Relaxed structures: W2Se3Te

One point defect at a time was put into W2Se3Te: Se vacancy (site 3 of 3); W-on-Se antisite (site 3 of 3); Te-on-W antisite (next to 3 Se and 3 Te). The perfect cell has 24 atoms. Its lattice was held, and the atoms relaxed.

A neutral Se vacancy (site 3 of 3) in W2Se3Te (P3m1), 24-atom cell, relaxed in rev-vdW-DF2 (VASP):
{"group": "P3m1", "cell": {"a": 6.718, "c": 13.348}, "sites": [["Se", "1b", "1/3", "2/3", 0.6307], ["Se", "1b", "1/3", "2/3", 0.8807], ["Se", "3d", 0.3324, 0.1662, 0.8804], ["Se", "3d", 0.3342, 0.1671, 0.6307], ["Se", "3d", 0.5005, 0.0011, 0.116], ["Te", "1a", 0, 0, 0.391], ["Te", "3d", 0.5027, 0.0053, 0.3764], ["W", "1a", 0, 0, 0.755], ["W", "1b", "1/3", "2/3", 0.2365], ["W", "3d", 0.0001, 0.5001, 0.7557], ["W", "3d", 0.3081, 0.1541, 0.2387]]}

A neutral W-on-Se antisite (site 3 of 3) in W2Se3Te (P3m1), 24-atom cell, relaxed in rev-vdW-DF2 (VASP):
{"group": "P3m1", "cell": {"a": 6.718, "c": 13.348}, "sites": [["Se", "1b", "1/3", "2/3", 0.633], ["Se", "1b", "1/3", "2/3", 0.8845], ["Se", "3d", 0.3305, 0.1652, 0.8836], ["Se", "3d", 0.3349, 0.1675, 0.6335], ["Se", "3d", 0.5001, 0.0001, 0.1116], ["Te", "1a", 0, 0, 0.3886], ["Te", "3d", 0.001, 0.5005, 0.3799], ["W", "1a", 0, 0, 0.1053], ["W", "1a", 0, 0, 0.7572], ["W", "1b", "1/3", "2/3", 0.2359], ["W", "3d", 0.002, 0.501, 0.7592], ["W", "3d", 0.312, 0.156, 0.2306]]}

A neutral Te-on-W antisite (next to 3 Se and 3 Te) in W2Se3Te (P3m1), 24-atom cell, relaxed in rev-vdW-DF2 (VASP):
24
Lattice="6.7179 0 0 -3.359 5.8179 0 0 0 13.3479" pbc="T T T"
Se -1.504 4.742 1.073
Se -0.11 2.1 1.479
Se 1.481 4.855 1.479
Se 3.304 1.966 1.67
Te -3.001 5.606 3.01
W 1.517 2.998 3.19
W -1.613 3.189 3.181
W -0.213 5.613 3.181
Te 3.321 1.956 4.936
Te -0.086 1.984 5.189
Te 1.593 4.893 5.189
Te -1.498 4.738 5.546
Se 3.364 0.008 8.427
Se 1.67 2.909 8.404
Se 5.03 2.893 8.427
Se 3.358 5.813 8.425
W 0.002 1.937 10.083
W 3.342 1.944 10.079
W -1.678 4.842 10.084
W 1.678 4.84 10.083
Se 3.365 0.011 11.738
Se 5.028 2.891 11.738
Se 3.355 5.815 11.747
Se 1.673 2.908 11.76
